Relaxed structures: Ta2NbN3

In Ta2NbN3, one Nb atom in 6 was replaced by Hf or W. All runs used one cell of 36 atoms, in which the atoms and the lattice relaxed.

Hf substituting for Nb in Ta2NbN3 (P-6), 1 in 6, relaxed in PBE (VASP):
{"group": "R3", "cell": {"a": 9.079, "c": 17.568}, "sites": [["Hf", "3a", 0, 0, 0.0834], ["N", "9b", 0.1999, 0.4607, 0.8344], ["N", "9b", 0.2002, 0.4607, 0.6657], ["N", "9b", 0.2018, 0.4622, 0.0002], ["N", "9b", 0.202, 0.4619, 0.4998], ["N", "9b", 0.2022, 0.4623, 0.3333], ["N", "9b", 0.2023, 0.4625, 0.1666], ["Nb", "3a", 0, 0, 0.2505], ["Nb", "3a", 0, 0, 0.4167], ["Nb", "3a", 0, 0, 0.5832], ["Nb", "3a", 0, 0, 0.7499], ["Nb", "3a", 0, 0, 0.9163], ["Ta", "9b", 0.0001, 0.6665, 0.4997], ["Ta", "9b", 0.0001, 0.6667, 0.3336], ["Ta", "9b", 0.0004, 0.3334, 0.5833], ["Ta", "9b", 0.0006, 0.3328, 0.4167]]}

W substituting for Nb in Ta2NbN3 (P-6), 1 in 6, relaxed in PBE (VASP):
{"group": "R3", "cell": {"a": 9.057, "c": 17.519}, "sites": [["N", "9b", 0.2008, 0.462, 0.3333], ["N", "9b", 0.2009, 0.4622, 0.5001], ["N", "9b", 0.2012, 0.4618, 0.1666], ["N", "9b", 0.2016, 0.462, 0.0001], ["N", "9b", 0.2021, 0.0725, 0.0011], ["N", "9b", 0.2022, 0.0729, 0.1655], ["Nb", "3a", 0, 0, 0.2503], ["Nb", "3a", 0, 0, 0.4167], ["Nb", "3a", 0, 0, 0.5833], ["Nb", "3a", 0, 0, 0.7499], ["Nb", "3a", 0, 0, 0.9164], ["Ta", "9b", 0.0002, 0.6668, 0.3335], ["Ta", "9b", 0.0002, 0.6672, 0.4999], ["Ta", "9b", 0.0005, 0.3336, 0.75], ["Ta", "9b", 0.0006, 0.3338, 0.9167], ["W", "3a", 0, 0, 0.0833]]}
